Relaxed structures: ReO3

A uniaxial stress strained ReO3 along [111]. Positive strain is tensile. The atoms and the rest of the lattice relaxed, so that the only stress is the imposed one.

ReO3 (Pm-3m), relaxed in MS-B86bl (VASP):
{"group": "Pm-3m", "cell": {"a": 3.782}, "sites": [["O", "3d", 0, 0, 0.5], ["Re", "1a", 0, 0, 0]]}

ReO3 (Pm-3m), relaxed in r2SCAN+D3(BJ)-ATM (our DFT code):
{"group": "Pm-3m", "cell": {"a": 3.744}, "sites": [["O", "3d", 0, 0, 0.5], ["Re", "1a", 0, 0, 0]]}

ReO3 (Pm-3m), relaxed in WC (SIESTA):
{"group": "Pm-3m", "cell": {"a": 3.761}, "sites": [["O", "3d", 0, 0, 0.5], ["Re", "1a", 0, 0, 0]]}

ReO3 (Pm-3m), +0.5% uniaxial strain along [111], relaxed in r2SCAN (our DFT code):
{"group": "R-3m", "cell": {"a": 5.289, "c": 6.522}, "sites": [["O", "9d", 0, 0.5, 0.5], ["Re", "3a", 0, 0, 0]]}

ReO3 (Pm-3m), +0.5% uniaxial strain along [111], relaxed in PBEsol (our DFT code):
{"group": "R-3m", "cell": {"a": 5.289, "c": 6.523}, "sites": [["O", "9d", 0, 0.5, 0.5], ["Re", "3a", 0, 0, 0]]}

ReO3 (Pm-3m), +0.5% uniaxial strain along [111], relaxed in MS-B86bl (VASP):
{"group": "R-3m", "cell": {"a": 5.338, "c": 6.583}, "sites": [["O", "9d", 0, 0.5, 0.5], ["Re", "3a", 0, 0, 0]]}

ReO3 (Pm-3m), +0.5% uniaxial strain along [111], relaxed in r2SCAN+D3(BJ)-ATM (our DFT code):
{"group": "R-3m", "cell": {"a": 5.284, "c": 6.517}, "sites": [["O", "9d", 0, 0.5, 0.5], ["Re", "3a", 0, 0, 0]]}

ReO3 (Pm-3m), +0.5% uniaxial strain along [111], relaxed in WC (SIESTA):
{"group": "R-3m", "cell": {"a": 5.309, "c": 6.547}, "sites": [["O", "9d", 0, 0.5, 0.5], ["Re", "3a", 0, 0, 0]]}

ReO3 (Pm-3m), +1% uniaxial strain along [111], relaxed in r2SCAN (our DFT code):
{"group": "R-3m", "cell": {"a": 5.279, "c": 6.554}, "sites": [["O", "9d", 0, 0.5, 0.5], ["Re", "3a", 0, 0, 0]]}

ReO3 (Pm-3m), +1% uniaxial strain along [111], relaxed in PBEsol (our DFT code):
{"group": "R-3m", "cell": {"a": 5.279, "c": 6.555}, "sites": [["O", "9d", 0, 0.5, 0.5], ["Re", "3a", 0, 0, 0]]}

ReO3 (Pm-3m), +1% uniaxial strain along [111], relaxed in MS-B86bl (VASP):
{"group": "R-3m", "cell": {"a": 5.328, "c": 6.616}, "sites": [["O", "9d", 0, 0.5, 0.5], ["Re", "3a", 0, 0, 0]]}

ReO3 (Pm-3m), +1% uniaxial strain along [111], relaxed in r2SCAN+D3(BJ)-ATM (our DFT code):
{"group": "R-3m", "cell": {"a": 5.275, "c": 6.549}, "sites": [["O", "9d", 0, 0.5, 0.5], ["Re", "3a", 0, 0, 0]]}

ReO3 (Pm-3m), +1% uniaxial strain along [111], relaxed in WC (SIESTA):
{"group": "R-3m", "cell": {"a": 5.299, "c": 6.58}, "sites": [["O", "9d", 0, 0.5, 0.5], ["Re", "3a", 0, 0, 0]]}

ReO3 (Pm-3m), +1.5% uniaxial strain along [111], relaxed in r2SCAN (our DFT code):
{"group": "R-3m", "cell": {"a": 5.269, "c": 6.587}, "sites": [["O", "9d", 0, 0.5, 0.5], ["Re", "3a", 0, 0, 0]]}

ReO3 (Pm-3m), +1.5% uniaxial strain along [111], relaxed in PBEsol (our DFT code):
{"group": "R-3m", "cell": {"a": 5.27, "c": 6.587}, "sites": [["O", "9d", 0, 0.5, 0.5], ["Re", "3a", 0, 0, 0]]}

ReO3 (Pm-3m), +1.5% uniaxial strain along [111], relaxed in MS-B86bl (VASP):
{"group": "R-3m", "cell": {"a": 5.319, "c": 6.649}, "sites": [["O", "9d", 0, 0.5, 0.5], ["Re", "3a", 0, 0, 0]]}

ReO3 (Pm-3m), +1.5% uniaxial strain along [111], relaxed in r2SCAN+D3(BJ)-ATM (our DFT code):
{"group": "R-3m", "cell": {"a": 5.265, "c": 6.581}, "sites": [["O", "9d", 0, 0.5, 0.5], ["Re", "3a", 0, 0, 0]]}

ReO3 (Pm-3m), +1.5% uniaxial strain along [111], relaxed in WC (SIESTA):
{"group": "R-3m", "cell": {"a": 5.289, "c": 6.612}, "sites": [["O", "9d", 0, 0.5, 0.5], ["Re", "3a", 0, 0, 0]]}

ReO3 (Pm-3m), +1.5% uniaxial strain along [111], other dimensions held, relaxed in r2SCAN (our DFT code):
{"group": "R-3m", "cell": {"a": 5.299, "c": 6.587}, "sites": [["O", "9d", 0, 0.5, 0.5], ["Re", "3a", 0, 0, 0]]}

ReO3 (Pm-3m), +1.5% uniaxial strain along [111], other dimensions held, relaxed in PBEsol (our DFT code):
{"group": "R-3m", "cell": {"a": 5.299, "c": 6.587}, "sites": [["O", "9d", 0, 0.5, 0.5], ["Re", "3a", 0, 0, 0]]}

ReO3 (Pm-3m), +1.5% uniaxial strain along [111], other dimensions held, relaxed in MS-B86bl (VASP):
{"group": "R-3m", "cell": {"a": 5.348, "c": 6.649}, "sites": [["O", "9d", 0, 0.5, 0.5], ["Re", "3a", 0, 0, 0]]}

ReO3 (Pm-3m), +1.5% uniaxial strain along [111], other dimensions held, relaxed in r2SCAN+D3(BJ)-ATM (our DFT code):
{"group": "R-3m", "cell": {"a": 5.294, "c": 6.581}, "sites": [["O", "9d", 0, 0.5, 0.5], ["Re", "3a", 0, 0, 0]]}

ReO3 (Pm-3m), +1.5% uniaxial strain along [111], other dimensions held, relaxed in WC (SIESTA):
{"group": "R-3m", "cell": {"a": 5.319, "c": 6.612}, "sites": [["O", "9d", 0, 0.5, 0.5], ["Re", "3a", 0, 0, 0]]}
